Relaxed structures from a DFT study of Ta on C's site in SiC (F-43m); Ta relaxed off the site

They can include metastable forms, forms that only their symmetry keeps from distorting, and reference structures, such as a clean host or a free molecule. Many lattices were held, and may come from another functional.

A supercell with the defect (31 C, 32 Si and 1 Ta atoms, charge +1), relaxed in r2SCAN:
64
Lattice="0 8.7081 0 -8.7081 0 0 0 0 8.7081" pbc="T T T"
Si -4.311 0.011 0.011
Si -4.306 4.401 0.002
Si -6.541 6.49 0.011
Si -2.222 6.485 0.002
Ta -7.059 0.529 0.529
C -3.256 1.096 1.096
C -1.07 3.249 1.073
C -5.357 3.361 1.127
C -7.625 5.435 1.096
C -3.262 5.441 1.109
C -1.182 7.536 1.127
C -5.43 7.609 1.107
Si -8.609 2.08 2.079
Si -4.33 2.187 2.187
Si -2.154 4.333 2.175
Si -6.527 4.365 2.203
Si -4.343 6.522 2.204
Si -0.008 6.509 2.187
Si -2.186 8.706 2.203
Si -6.339 8.518 2.578
C -1.07 1.073 3.249
C -7.602 3.249 3.249
C -3.249 3.266 3.265
C -5.438 5.444 3.285
C -1.087 5.427 3.265
C -3.265 7.617 3.285
C -5.357 1.127 3.361
C -7.656 7.536 3.361
Si -2.154 2.175 4.332
Si -8.704 4.333 4.332
Si -4.306 0.002 4.401
Si -6.527 2.203 4.364
Si -4.337 4.352 4.351
Si -6.532 6.485 4.401
Si -2.173 6.516 4.351
Si -0.025 8.706 4.364
C -7.625 1.096 5.434
C -3.262 1.11 5.44
C -5.438 3.285 5.444
C -1.087 3.266 5.427
C -7.639 5.441 5.44
C -3.265 5.443 5.443
C -1.106 7.617 5.444
C -5.44 7.618 5.453
Si -6.541 0.011 6.489
Si -2.222 0.002 6.485
Si -4.343 2.204 6.522
Si -0.008 2.187 6.508
Si -6.532 4.401 6.485
Si -2.173 4.352 6.516
Si -4.351 6.53 6.53
Si -0.025 6.522 6.522
C -1.182 1.127 7.536
C -7.656 3.361 7.536
C -5.43 1.107 7.609
C -3.265 3.285 7.617
C -1.106 5.444 7.617
C -5.44 5.454 7.618
C -7.636 7.609 7.609
C -3.275 7.618 7.618
Si -6.34 2.578 8.518
Si -0.399 8.518 8.518
Si -2.186 2.203 8.705
Si -0.025 4.365 8.705

A supercell with the defect (107 C, 108 Si and 1 Ta atoms, charge +1), relaxed in r2SCAN:
216
Lattice="0 13.0622 0 -13.0622 0 0 0 0 13.0622" pbc="T T T"
Si -8.662 0.013 0.012
Si -6.517 6.55 -0.001
Si -8.706 8.709 0.007
Si -4.373 8.694 -0.001
Si -10.898 10.838 0.012
Si -6.532 10.883 0.006
Ta -11.423 0.531 0.537
C -7.609 1.099 1.099
C -3.265 1.084 1.084
C -1.07 3.247 1.061
C -5.439 3.271 1.09
C -9.697 3.374 1.12
C -11.97 5.442 1.084
C -3.261 5.437 1.087
C -7.585 5.48 1.096
C -9.796 7.622 1.091
C -5.442 7.618 1.093
C -1.094 7.615 1.09
C -11.985 9.786 1.099
C -7.621 9.797 1.098
C -3.303 9.761 1.096
C -1.197 11.873 1.122
C -9.788 11.964 1.108
C -5.445 11.973 1.091
Si -12.966 2.081 2.08
Si -6.519 0 2.189
Si -8.678 2.194 2.191
Si -4.35 2.178 2.177
Si -2.158 4.335 2.164
Si -10.877 4.378 2.195
Si -6.517 4.365 2.182
Si -8.699 6.541 2.184
Si -4.348 6.525 2.177
Si -0.001 6.527 2.177
Si -10.885 8.696 2.189
Si -6.526 8.703 2.185
Si -2.188 8.694 2.182
Si -8.696 10.872 2.206
Si -4.364 10.876 2.184
Si -0.016 10.855 2.192
Si -2.2 13.054 2.196
Si -10.692 12.87 2.59
C -1.07 1.062 3.247
C -11.947 3.247 3.246
C -5.439 1.09 3.27
C -7.605 3.277 3.276
C -3.254 3.258 3.257
C -5.432 5.442 3.269
C -1.081 5.43 3.257
C -9.787 5.457 3.276
C -11.976 7.615 3.27
C -7.613 7.62 3.274
C -3.266 7.609 3.27
C -9.795 9.782 3.281
C -5.443 9.789 3.274
C -1.101 9.782 3.277
C -7.606 11.971 3.281
C -3.281 11.964 3.276
C -9.696 1.123 3.372
C -12.008 11.873 3.373
Si -2.158 2.165 4.335
Si -13.05 4.335 4.334
Si -4.341 4.35 4.349
Si -2.173 6.518 4.349
Si -10.877 2.197 4.376
Si -6.517 2.184 4.364
Si -8.701 4.363 4.362
Si -10.883 6.534 4.363
Si -6.523 6.529 4.357
Si -8.699 8.698 4.367
Si -4.352 8.7 4.358
Si -0.006 8.694 4.364
Si -10.881 10.817 4.421
Si -6.521 10.876 4.367
Si -2.186 10.878 4.362
Si -8.64 13.057 4.421
Si -4.357 13.06 4.363
Si -0.019 13.054 4.376
C -11.97 1.084 5.442
C -3.261 1.087 5.437
C -5.432 3.27 5.442
C -1.081 3.258 5.43
C -11.973 5.437 5.437
C -7.613 5.447 5.446
C -3.262 5.438 5.438
C -5.441 7.617 5.446
C -1.093 7.609 5.442
C -3.27 9.789 5.446
C -7.585 1.097 5.479
C -9.787 3.277 5.457
C -9.795 7.62 5.452
C -11.982 9.761 5.479
C -7.617 9.794 5.452
C -9.788 11.964 5.457
C -5.443 11.971 5.452
C -1.1 11.964 5.457
Si -6.517 -0.001 6.549
Si -8.699 2.185 6.54
Si -4.348 2.179 6.525
Si -0.001 2.178 6.526
Si -10.882 4.364 6.533
Si -6.523 4.358 6.528
Si -2.173 4.35 6.517
Si -8.702 6.534 6.533
Si -4.351 6.528 6.527
Si -0.001 6.525 6.525
Si -10.885 8.694 6.549
Si -6.528 8.705 6.535
Si -2.181 8.7 6.529
Si -8.701 10.878 6.546
Si -4.357 10.879 6.533
Si -0.008 10.876 6.541
Si -10.884 13.061 6.536
Si -2.187 13.06 6.533
C -9.796 1.092 7.621
C -5.442 1.094 7.618
C -1.094 1.09 7.615
C -11.976 3.271 7.615
C -7.613 3.274 7.62
C -3.266 3.27 7.609
C -5.441 5.446 7.617
C -1.093 5.442 7.609
C -9.795 5.453 7.619
C -11.979 7.618 7.618
C -7.619 7.623 7.623
C -3.269 7.617 7.617
C -9.799 9.796 7.628
C -5.447 9.796 7.623
C -1.098 9.789 7.62
C -11.977 11.973 7.621
C -7.619 11.975 7.628
C -3.276 11.971 7.619
Si -8.706 0.007 8.708
Si -4.373 -0.001 8.693
Si -0.013 0 8.696
Si -10.884 2.19 8.696
Si -6.527 2.186 8.703
Si -2.187 2.184 8.693
Si -8.699 4.368 8.698
Si -4.352 4.358 8.699
Si -0.006 4.365 8.693
Si -10.885 6.55 8.693
Si -6.528 6.536 8.704
Si -2.181 6.529 8.699
Si -8.707 8.712 8.711
Si -4.359 8.705 8.704
Si -0.009 8.703 8.703
Si -10.893 10.883 8.708
Si -6.535 10.883 8.711
Si -2.191 10.876 8.697
C -11.985 1.099 9.786
C -7.621 1.099 9.797
C -3.303 1.097 9.761
C -9.795 3.281 9.782
C -5.444 3.274 9.789
C -1.1 3.277 9.781
C -3.27 5.447 9.789
C -11.982 5.48 9.761
C -7.617 5.452 9.794
C -9.799 7.629 9.795
C -5.447 7.623 9.796
C -1.098 7.62 9.789
C -11.984 9.797 9.797
C -7.625 9.802 9.801
C -3.275 9.794 9.794
C -9.799 11.976 9.8
C -5.452 11.975 9.796
C -1.105 11.971 9.782
Si -10.898 0.013 10.838
Si -10.881 4.422 10.817
Si -2.245 13.057 10.816
Si -6.532 0.007 10.882
Si -8.697 2.207 10.873
Si -4.364 2.185 10.875
Si -0.015 2.194 10.855
Si -6.521 4.368 10.875
Si -2.186 4.363 10.877
Si -8.701 6.548 10.877
Si -4.357 6.534 10.878
Si -0.008 6.541 10.875
Si -10.893 8.709 10.882
Si -6.535 8.712 10.883
Si -2.191 8.698 10.875
Si -8.711 10.889 10.887
Si -4.37 10.878 10.877
Si -0.03 10.872 10.872
C -1.196 1.123 11.872
C -12.006 3.374 11.874
C -9.789 1.109 11.966
C -5.445 1.092 11.972
C -7.606 3.281 11.971
C -3.28 3.277 11.963
C -9.788 5.458 11.964
C -5.443 5.453 11.971
C -1.1 5.457 11.963
C -11.977 7.622 11.972
C -7.619 7.629 11.975
C -3.276 7.62 11.971
C -9.799 9.801 11.975
C -5.452 9.796 11.975
C -1.105 9.782 11.971
C -11.994 11.964 11.964
C -7.624 11.976 11.976
C -3.281 11.964 11.964
Si -10.698 2.586 12.875
Si -0.414 12.87 12.868
Si -6.519 2.19 13.061
Si -2.2 2.197 13.053
Si -8.641 4.422 13.057
Si -4.357 4.364 13.059
Si -0.019 4.378 13.053
Si -10.884 6.537 13.06
Si -2.187 6.534 13.059
Si -0.013 8.696 13.061
Si -2.245 10.817 13.057
Si -4.36 13.061 13.06

A supercell with the defect (31 C, 32 Si and 1 Ta atoms, charge +1), relaxed in HSE06 with r2SCAN's correction to the forces for the k-mesh:
64
Lattice="0 8.6873 0 -8.6873 0 0 0 0 8.6873" pbc="T T T"
Si -4.303 0.013 0.009
Si -4.298 4.393 0.001
Si -6.527 6.475 0.009
Si -2.22 6.471 0
Ta -7.038 0.52 0.52
C -3.252 1.092 1.093
C -1.069 3.238 1.071
C -5.347 3.353 1.125
C -7.611 5.42 1.092
C -3.258 5.428 1.108
C -1.184 7.517 1.124
C -5.424 7.593 1.106
Si -8.585 2.07 2.067
Si -4.322 2.183 2.179
Si -2.15 4.322 2.167
Si -6.514 4.355 2.196
Si -4.336 6.508 2.197
Si -0.01 6.494 2.179
Si -2.182 8.686 2.196
Si -6.326 8.499 2.572
C -1.069 1.071 3.238
C -7.589 3.238 3.238
C -3.245 3.257 3.257
C -5.43 5.432 3.277
C -1.088 5.414 3.257
C -3.262 7.599 3.277
C -5.348 1.125 3.353
C -7.643 7.517 3.352
Si -2.15 2.171 4.319
Si -8.686 4.322 4.319
Si -4.329 4.342 4.339
Si -2.17 6.502 4.339
Si -4.298 0.005 4.389
Si -6.514 2.2 4.351
Si -6.519 6.471 4.389
Si -0.027 8.686 4.351
C -7.611 1.092 5.421
C -3.258 1.109 5.427
C -5.43 3.277 5.431
C -1.088 3.257 5.414
C -7.627 5.428 5.427
C -3.261 5.43 5.43
C -5.431 7.601 5.44
C -1.108 7.599 5.431
Si -6.528 0.013 6.472
Si -2.22 0.005 6.467
Si -4.336 2.201 6.505
Si -0.01 2.183 6.491
Si -2.17 4.342 6.498
Si -6.519 4.393 6.466
Si -4.343 6.516 6.512
Si -0.028 6.509 6.505
C -1.184 1.125 7.517
C -7.643 3.353 7.516
C -5.425 1.107 7.594
C -3.262 3.277 7.599
C -5.431 5.44 7.6
C -1.108 5.432 7.599
C -7.625 7.593 7.593
C -3.271 7.601 7.6
Si -6.326 2.577 8.495
Si -0.403 8.499 8.495
Si -2.182 2.2 8.683
Si -0.027 4.355 8.682

A supercell with the defect (31 C, 32 Si and 1 Ta atoms, charge +1), relaxed in PBEsol with r2SCAN's correction to the forces for the k-mesh:
64
Lattice="0 8.7165 0 -8.7165 0 0 0 0 8.7165" pbc="T T T"
Si -4.316 0.015 0.011
Si -4.313 4.408 0
Si -6.551 6.496 0.011
Si -2.227 6.494 0
Ta -7.042 0.501 0.501
C -3.261 1.098 1.097
C -1.068 3.245 1.078
C -5.366 3.363 1.134
C -7.638 5.438 1.097
C -3.269 5.446 1.114
C -1.187 7.543 1.134
C -5.445 7.621 1.11
Si -8.6 2.062 2.06
Si -2.189 0.001 2.206
Si -4.336 2.191 2.187
Si -2.155 4.335 2.175
Si -6.537 4.369 2.205
Si -4.352 6.532 2.207
Si -0.011 6.517 2.187
Si -6.343 8.524 2.588
C -1.07 1.078 3.246
C -7.618 3.245 3.245
C -3.256 3.269 3.269
C -5.449 5.45 3.288
C -1.092 5.432 3.268
C -3.273 7.625 3.289
C -5.365 1.135 3.363
C -7.675 7.543 3.363
Si -2.156 2.179 4.332
Si 0.001 4.335 4.331
Si -4.313 0.004 4.404
Si -0.03 0.001 4.365
Si -6.537 2.21 4.365
Si -4.344 4.357 4.353
Si -6.541 6.494 4.403
Si -2.177 6.524 4.353
C -7.638 1.098 5.437
C -3.271 1.115 5.447
C -5.449 3.289 5.45
C -1.092 3.269 5.432
C -7.654 5.446 5.445
C -3.273 5.449 5.449
C -1.112 7.625 5.449
C -5.45 7.627 5.459
Si -6.551 0.015 6.492
Si -2.227 0.004 6.489
Si -4.354 2.212 6.53
Si -0.011 2.191 6.512
Si -6.541 4.408 6.49
Si -2.177 4.357 6.52
Si -4.358 6.538 6.534
Si -0.031 6.532 6.528
C -1.187 1.134 7.542
C -7.674 3.363 7.543
C -5.446 1.11 7.622
C -3.274 3.289 7.625
C -1.112 5.45 7.625
C -5.45 5.46 7.627
C -7.65 7.621 7.621
C -3.283 7.627 7.627
Si -6.342 2.591 8.518
Si -0.411 8.524 8.519
Si -2.189 2.21 8.713
Si -0.029 4.369 8.713
